Relaxed structures: Fe

Biaxial strain was applied to pure Fe in the (110) plane. Positive strain is tensile. The atoms and the rest of the lattice relaxed, so that the only stress is the imposed one.

Fe (Fm-3m), +3% biaxial strain in the (110) plane, spin-polarized, relaxed in PBEsol (Quantum ESPRESSO) (doubtful):
{"group": "Immm", "cell": {"a": 2.39, "b": 2.48, "c": 3.507}, "sites": [["Fe", "2a", 0, 0, 0]]}

Fe (Fm-3m), +4.5% biaxial strain in the (110) plane, spin-polarized, relaxed in PBEsol (Quantum ESPRESSO) (doubtful):
{"group": "Immm", "cell": {"a": 2.382, "b": 2.516, "c": 3.558}, "sites": [["Fe", "2a", 0, 0, 0]]}

Fe (Fm-3m), +4.5% biaxial strain in the (110) plane, other dimensions held, spin-polarized, relaxed in PBEsol (Quantum ESPRESSO) (doubtful):
{"group": "Immm", "cell": {"a": 2.407, "b": 2.516, "c": 3.558}, "sites": [["Fe", "2a", 0, 0, 0]]}
